Relaxed structures: La2ScGe2

One point defect at a time was put into La2ScGe2: Ge interstitial; La interstitial. The perfect cell has 30 atoms. Its lattice was held, and the atoms relaxed.

La2ScGe2 (P4/mbm), relaxed in r2SCAN:
{"group": "P4/mbm", "cell": {"a": 7.562, "c": 4.584}, "sites": [["Ge", "4h", 0.1252, 0.3748, 0.5], ["La", "4g", 0.1756, 0.6756, 0], ["Sc", "2b", 0, 0, 0.5]]}

La2ScGe2 (P4/mbm), relaxed in PBEsol:
{"group": "P4/mbm", "cell": {"a": 7.465, "c": 4.518}, "sites": [["Ge", "4h", 0.1246, 0.3754, 0.5], ["La", "4g", 0.1757, 0.6757, 0], ["Sc", "2b", 0, 0, 0.5]]}

La2ScGe2 (P4/mbm), relaxed in r2SCAN+SOC:
{"group": "P4/mbm", "cell": {"a": 7.563, "c": 4.582}, "sites": [["Ge", "4h", 0.1252, 0.3748, 0.5], ["La", "4g", 0.1756, 0.6756, 0], ["Sc", "2b", 0, 0, 0.5]]}

A neutral Ge interstitial in La2ScGe2 (P4/mbm), 30-atom cell, relaxed in r2SCAN:
{"group": "P4/m", "cell": {"a": 7.562, "c": 13.751}, "sites": [["Ge", "1c", 0.5, 0.5, 0], ["Ge", "4k", 0.1243, 0.3744, 0.5], ["Ge", "8l", 0.1198, 0.3756, 0.1717], ["La", "4j", 0.1663, 0.6815, 0], ["La", "8l", 0.1765, 0.6755, 0.3375], ["Sc", "1b", 0, 0, 0.5], ["Sc", "1d", 0.5, 0.5, 0.5], ["Sc", "2g", 0, 0, 0.1769], ["Sc", "2h", 0.5, 0.5, 0.1827]]}

A neutral Ge interstitial in La2ScGe2 (P4/mbm), 30-atom cell, relaxed in PBEsol:
{"group": "P4/m", "cell": {"a": 7.465, "c": 13.554}, "sites": [["Ge", "1c", 0.5, 0.5, 0], ["Ge", "4k", 0.1239, 0.3751, 0.5], ["Ge", "8l", 0.1235, 0.3764, 0.1704], ["La", "4j", 0.165, 0.6833, 0], ["La", "8l", 0.1755, 0.6757, 0.3366], ["Sc", "1b", 0, 0, 0.5], ["Sc", "1d", 0.5, 0.5, 0.5], ["Sc", "2g", 0, 0, 0.1793], ["Sc", "2h", 0.5, 0.5, 0.186]]}

A neutral Ge interstitial in La2ScGe2 (P4/mbm), 30-atom cell, relaxed in r2SCAN+SOC:
{"group": "P4/m", "cell": {"a": 7.563, "c": 13.745}, "sites": [["Ge", "1c", 0.5, 0.5, 0], ["Ge", "4k", 0.1244, 0.3743, 0.5], ["Ge", "8l", 0.1198, 0.3756, 0.1717], ["La", "4j", 0.1663, 0.6815, 0], ["La", "8l", 0.1764, 0.6755, 0.3375], ["Sc", "1b", 0, 0, 0.5], ["Sc", "1d", 0.5, 0.5, 0.5], ["Sc", "2g", 0, 0, 0.1769], ["Sc", "2h", 0.5, 0.5, 0.1828]]}

A neutral La interstitial in La2ScGe2 (P4/mbm), 30-atom cell, relaxed in r2SCAN:
{"group": "P4", "cell": {"a": 7.562, "c": 13.751}, "sites": [["Ge", "4d", 0.1263, 0.3746, 0.5026], ["Ge", "4d", 0.1285, 0.3738, 0.8315], ["Ge", "4d", 0.1369, 0.3733, 0.1695], ["La", "1b", 0.5, 0.5, 0.0706], ["La", "4d", 0.1563, 0.6818, 0.9962], ["La", "4d", 0.1604, 0.6802, 0.3378], ["La", "4d", 0.1772, 0.6743, 0.6663], ["Sc", "1a", 0, 0, 0.169], ["Sc", "1a", 0, 0, 0.5042], ["Sc", "1a", 0, 0, 0.8288], ["Sc", "1b", 0.5, 0.5, 0.2568], ["Sc", "1b", 0.5, 0.5, 0.4959], ["Sc", "1b", 0.5, 0.5, 0.826]]}

A neutral La interstitial in La2ScGe2 (P4/mbm), 30-atom cell, relaxed in PBEsol:
{"group": "P4", "cell": {"a": 7.465, "c": 13.554}, "sites": [["Ge", "4d", 0.1278, 0.3752, 0.5024], ["Ge", "4d", 0.1301, 0.3747, 0.8321], ["Ge", "4d", 0.1377, 0.3748, 0.1694], ["La", "1b", 0.5, 0.5, 0.0673], ["La", "4d", 0.1552, 0.6822, 0.9968], ["La", "4d", 0.1597, 0.6806, 0.3376], ["La", "4d", 0.1761, 0.6745, 0.6664], ["Sc", "1a", 0, 0, 0.169], ["Sc", "1a", 0, 0, 0.5037], ["Sc", "1a", 0, 0, 0.8297], ["Sc", "1b", 0.5, 0.5, 0.2574], ["Sc", "1b", 0.5, 0.5, 0.4983], ["Sc", "1b", 0.5, 0.5, 0.8228]]}

A neutral La interstitial in La2ScGe2 (P4/mbm), 30-atom cell, relaxed in r2SCAN+SOC:
{"group": "P4", "cell": {"a": 7.563, "c": 13.745}, "sites": [["Ge", "4d", 0.1263, 0.3746, 0.5026], ["Ge", "4d", 0.1285, 0.3738, 0.8315], ["Ge", "4d", 0.1368, 0.3733, 0.1694], ["La", "1b", 0.5, 0.5, 0.0707], ["La", "4d", 0.1562, 0.6818, 0.9961], ["La", "4d", 0.1604, 0.6802, 0.3378], ["La", "4d", 0.1772, 0.6743, 0.6663], ["Sc", "1a", 0, 0, 0.169], ["Sc", "1a", 0, 0, 0.5043], ["Sc", "1a", 0, 0, 0.8287], ["Sc", "1b", 0.5, 0.5, 0.257], ["Sc", "1b", 0.5, 0.5, 0.496], ["Sc", "1b", 0.5, 0.5, 0.826]]}
